Relaxed structures: Ir2P

In Ir2P, every Ir atom was replaced by Co, Ru or Rh. Each began in the structure of Ir2P, and the atoms and the lattice relaxed within its symmetry.

Ir2P (Fm-3m), relaxed in PBEsol (Quantum ESPRESSO):
{"group": "Fm-3m", "cell": {"a": 5.533}, "sites": [["Ir", "8c", 0.25, 0.25, 0.25], ["P", "4a", 0, 0, 0]]}

Co2P (Fm-3m), relaxed in r2SCAN (GPAW):
{"group": "Fm-3m", "cell": {"a": 5.124}, "sites": [["Co", "8c", 0.25, 0.25, 0.25], ["P", "4a", 0, 0, 0]]}

Co2P (Fm-3m), relaxed in PBE (CP2K):
{"group": "Fm-3m", "cell": {"a": 5.161}, "sites": [["Co", "8c", 0.25, 0.25, 0.25], ["P", "4a", 0, 0, 0]]}

Ru2P (Fm-3m), relaxed in PBEsol (Quantum ESPRESSO):
{"group": "Fm-3m", "cell": {"a": 5.487}, "sites": [["P", "4a", 0, 0, 0], ["Ru", "8c", 0.25, 0.25, 0.25]]}

Ru2P (Fm-3m), relaxed in r2SCAN (GPAW):
{"group": "Fm-3m", "cell": {"a": 5.521}, "sites": [["P", "4a", 0, 0, 0], ["Ru", "8c", 0.25, 0.25, 0.25]]}

Rh2P (Fm-3m), relaxed in r2SCAN (GPAW):
{"group": "Fm-3m", "cell": {"a": 5.533}, "sites": [["P", "4a", 0, 0, 0], ["Rh", "8c", 0.25, 0.25, 0.25]]}

Rh2P (Fm-3m), relaxed in PBE (CP2K):
{"group": "Fm-3m", "cell": {"a": 5.555}, "sites": [["P", "4a", 0, 0, 0], ["Rh", "8c", 0.25, 0.25, 0.25]]}

Co2P (Fm-3m), held on the lattice of Ir2P, spin-polarized, relaxed in PBEsol (Quantum ESPRESSO):
{"group": "Fm-3m", "cell": {"a": 5.533}, "sites": [["Co", "8c", 0.25, 0.25, 0.25], ["P", "4a", 0, 0, 0]]}

Co2P (Fm-3m), held on the lattice of Ir2P, spin-polarized, relaxed in PBE (CP2K):
{"group": "Fm-3m", "cell": {"a": 5.577}, "sites": [["Co", "8c", 0.25, 0.25, 0.25], ["P", "4a", 0, 0, 0]]}
